Computed properties of RhCu2 (Cmcm)

This crystal was built from NiCu2 (Cmcm) by replacing Ni by Rh.

Method
The geometry is from r2SCAN (our DFT code, 500 eV cutoff) under symmetry constraints. Values from PBEsol (our DFT code), the machine-learned potential MACE-MPA-0 and r2SCAN-L (VASP) follow a separate relaxation.

Computing times, on virtual CPUs of a shared Intel Xeon server
Method | k-points | One run
r2SCAN (our DFT code) | 10×10×9 | 90 s on 1 CPU
PBEsol (our DFT code) | 10×10×9 | 58 s on 1 CPU
r2SCAN+rVV10 (VASP) | 10×10×9 | not given
r2SCAN-L (VASP) | 10×10×9 | not given
MACE-MPA-0 | n/a | under 1 s on 1 CPU
One run is the wall time to compute the 6-atom cell from scratch, at fixed geometry with those k-points, plus any analysis of its bands, orbitals and charges, which differs between methods.

r2SCAN-L is an orbital-free form of r2SCAN, which takes the density's Laplacian in place of the kinetic energy density. The density of states is a broadened average over interpolated bands, and can be 20% or more from the value at the Fermi level itself.

Structure
data_RhCu2
_symmetry_space_group_name_H-M 'Cmcm'
_symmetry_Int_Tables_number 63
_cell_length_a 7.836
_cell_length_b 4.435
_cell_length_c 4.281
_cell_angle_alpha 90
_cell_angle_beta 90
_cell_angle_gamma 90
loop_
_atom_site_label
_atom_site_fract_x
_atom_site_fract_y
_atom_site_fract_z
Rh1 0 0.1636 0.75
Cu1 0.1682 0.3389 0.25

Properties
Property | r2SCAN | PBEsol | MACE-MPA-0 | r2SCAN-L
Formation energy (eV/atom) | 0.069 | 0.090 | 0.058 | 0.066
Volume per atom (Å³) | 12.40 | 12.23 | 12.83 | 12.72
Bulk modulus (GPa) | 191 | 200 | 156 | n/a
Density of states at E_F (states/eV per atom) | 1.00 | 1.07 | n/a | 1.10
Shear modulus (GPa) | 57 | 61 | 48 | n/a
Debye temperature from elasticity (K) | 342 | 353 | 316 | n/a
Highest phonon at Γ (cm⁻¹) | n/a | 255 | 219 | n/a

It has no band gap in r2SCAN, and the states at the Fermi level are mainly Rh d and Cu d.

Stability
At 0 K, PBEsol finds no imaginary vibration at the zone centre. In r2SCAN it is unstable against its elements.